Crystal record: MnCu2Ga (Fm-3m)

The starting structure is a calculated one from the Open Quantum Materials Database.

Method
The geometry is from r2SCAN (our DFT code, 500 eV cutoff) under symmetry constraints. Values from the hybrid HSE06 (our DFT code) and PBEsol (our DFT code) follow a separate relaxation.

Computing times, on virtual CPUs of a shared AMD EPYC server
Method | k-points | One run
r2SCAN (our DFT code) | 11×11×11 | 36 s on 1 CPU
r2SCAN (VASP) | 11×11×11 | not given
PBEsol (our DFT code) | 11×11×11 | 23 s on 1 CPU
r2SCAN+SOC (VASP) | 11×11×11 | not given
rSCAN (VASP) | 11×11×11 | not given
OFR2 (VASP) | 11×11×11 | not given
HSE06 (our DFT code) | 9×9×9 | 28 s on 8 CPUs
HSEsol (our DFT code) | 9×9×9 | 22 s on 8 CPUs
RPA@PBEsol (VASP) | n/a | not given
PBEsol+DMFT (w2dynamics) | 18×18×18 | not given
One run is the wall time to compute the 4-atom cell from scratch, at fixed geometry with those k-points, plus any analysis of its bands, orbitals and charges, which differs between methods. The RPA's time for a cell covers about twenty starts of its program, on the primitive cell and several k-meshes, which count as one run. DMFT's k-points and times are for primitive cells, which can have fewer atoms, and one run covers its bands and all the iterations of its loop.

r2SCAN tends to overstate a metal's moments. The formation energy's elemental references include antiferromagnetic fcc Mn. HSE06 tends to make a metal's bands too wide and its moments too large, so a GGA is often nearer to measurement. The density of states is a broadened average over interpolated bands, and can be 20% or more from the value at the Fermi level itself. Bulk MnCu2Ga was computed with parallel spins. At its relaxed geometry under PBEsol, the lower of two antiparallel starts ends about 130 meV per magnetic atom higher, and no other order was tried.

Structure
The crystal is cubic (Fm-3m). Its primitive cell in POSCAR format:
MnCu2Ga
1.0
0 2.9579 2.9579
2.9579 0 2.9579
2.9579 2.9579 0
Mn Cu Ga
1 2 1
Direct
0 0 0
0.25 0.25 0.25
0.75 0.75 0.75
0.5 0.5 0.5

Stability
At 0 K, r2SCAN finds no imaginary vibration at the zone centre. The RPA's numerical error is about 5 meV per atom in a crystal with a clear gap and 15 in one without (40 in a magnetic metal), or at times three times that, so it doesn't resolve smaller differences. Its formation energies count from magnetic elements whose own energies can be 0.1 to 0.2 eV per atom off. In RPA@PBEsol (VASP), at the r2SCAN geometry and so with some strain energy, this crystal's formation energy from the elements is −0.125 eV/atom.

Properties
Property | Method and value
Formation energy (eV/atom) | r2SCAN gives −0.148, HSE06 gives −0.168, PBEsol gives −0.023
Spin moment per atom (μB) | r2SCAN gives 0.98, HSE06 gives 1.07, PBEsol gives 0.88
Volume per atom (Å³) | r2SCAN gives 12.94, HSE06 gives 13.67, PBEsol gives 12.47
Bulk modulus (GPa) | HSE06 gives 105, PBEsol gives 143
Density of states at E_F (states/eV per atom) | r2SCAN gives 0.30, HSE06 gives 0.25, PBEsol gives 0.33
Shear modulus (GPa) | HSE06 gives 37, PBEsol gives 37

It has no band gap in r2SCAN. It has none in HSE06 or HSEsol either. Dynamical mean-field theory (PBEsol+DMFT in w2dynamics; U = 6 eV and J = 0.76 eV on Mn d) describes the paramagnet at 600 K. Such results depend on U and J. The paramagnet is a bad metal, in which d electrons of Mn scatter too strongly to form quasiparticles, so it has no mass enhancement. It has unscreened d moments of up to 3.4 μB.